Monoclinic YSc2In2N5 from first principles

The starting structure is that of ScN (Fm-3m), with 2/5 of the Sc replaced by In and 1/5 of the Sc replaced by Y in one ordered arrangement.

We optimised the atoms and lattice with plane-wave PBE in VASP, keeping the symmetry. For comparison we relaxed it with the machine-learned potential MACE-MPA-0.

Computing times, on virtual CPUs of a shared server
Method | k-points | One run
PBE (VASP) | 8×8×8 | 4 min on 4 CPUs
MACE-MPA-0 | n/a | under 1 s on 1 CPU
One run is the wall time to compute the 10-atom cell from scratch, at fixed geometry with those k-points, plus any analysis of its bands, orbitals and charges, which differs between methods.

The crystal is monoclinic (Cm). Its primitive cell in extended XYZ format, in Å:
10
Lattice="-3.3135 0 0 1.6568 5.4709 0.0014 -1.6568 1.5828 -7.0624" pbc="T T T"
N 0 5.995 -5.073
N -3.314 0.994 -2.055
N -3.314 3.058 -6.343
N -1.657 3.575 -3.558
N 0 4.029 -0.633
Sc -1.657 5.462 -0.016
Sc -1.657 4.567 -5.703
Y -3.314 2.038 -4.222
In -1.657 2.506 -1.338
In 0 4.989 -2.831

Y has 6 N at 2.35 to 2.41 Å; Sc has 6 N at 2.25 to 2.36 Å; In has 6 N at 2.30 to 2.46 Å.

Property | PBE | MACE-MPA-0
Band gap (eV) | 1.23 | n/a
Formation energy (eV/atom) | −0.951 | −1.000
Volume per atom (Å³) | 12.80 | 12.77
Bulk modulus (GPa) | n/a | 165
Harmonic-mean electron mass (m_e) | 0.458 | n/a
Harmonic-mean hole mass (m_e) | 0.51 | n/a

In PBE the gap is indirect; the valence edge is mainly N p; the conduction edge is mainly Sc d.

At 0 K, MACE-MPA-0 finds no imaginary vibration in a supercell of 80 atoms.